Relaxed structures: CaH4As2O8

In CaH4As2O8, every Ca atom was replaced by Mg or Sr. Each began in the structure of CaH4As2O8, and the atoms and the lattice relaxed within its symmetry.

CaH4As2O8 (P-1), relaxed in PBE (VASP):
{"group": "P-1", "cell": {"a": 5.768, "b": 7.972, "c": 8.77, "alpha": 111.62, "beta": 109.03, "gamma": 92.93}, "sites": [["As", "2i", 0.0224, 0.7598, 0.6576], ["As", "2i", 0.3273, 0.7717, 0.1833], ["Ca", "2i", 0.31, 0.1851, 0.0831], ["H", "1c", 0, 0.5, 0], ["H", "1f", 0.5, 0, 0.5], ["H", "2i", 0.0853, 0.8231, 0.433], ["H", "2i", 0.2706, 0.5155, 0.4968], ["H", "2i", 0.3504, 0.3667, 0.727], ["O", "2i", 0.0021, 0.9366, 0.83], ["O", "2i", 0.026, 0.6642, 0.0395], ["O", "2i", 0.0683, 0.2118, 0.5433], ["O", "2i", 0.232, 0.4028, 0.3818], ["O", "2i", 0.2916, 0.6783, 0.6843], ["O", "2i", 0.3269, 0.8759, 0.3934], ["O", "2i", 0.4709, 0.9091, 0.1195], ["O", "2i", 0.4802, 0.583, 0.1782]]}

SrH4As2O8 (P-1), held on the lattice of CaH4As2O8, relaxed in PBE (VASP):
{"group": "P-1", "cell": {"a": 5.768, "b": 7.972, "c": 8.77, "alpha": 111.62, "beta": 109.03, "gamma": 92.92}, "sites": [["As", "2i", 0.006, 0.7602, 0.6454], ["As", "2i", 0.3332, 0.7698, 0.1925], ["H", "1c", 0, 0.5, 0], ["H", "1f", 0.5, 0, 0.5], ["H", "2i", 0.0809, 0.8235, 0.4267], ["H", "2i", 0.2721, 0.5169, 0.4982], ["H", "2i", 0.3415, 0.369, 0.7291], ["O", "2i", 0.0013, 0.059, 0.1816], ["O", "2i", 0.0331, 0.6637, 0.0496], ["O", "2i", 0.0785, 0.2101, 0.5546], ["O", "2i", 0.2506, 0.3979, 0.3908], ["O", "2i", 0.2655, 0.6679, 0.6699], ["O", "2i", 0.3362, 0.8664, 0.4038], ["O", "2i", 0.4734, 0.912, 0.1332], ["O", "2i", 0.4859, 0.5796, 0.1794], ["Sr", "2i", 0.319, 0.2003, 0.0893]]}
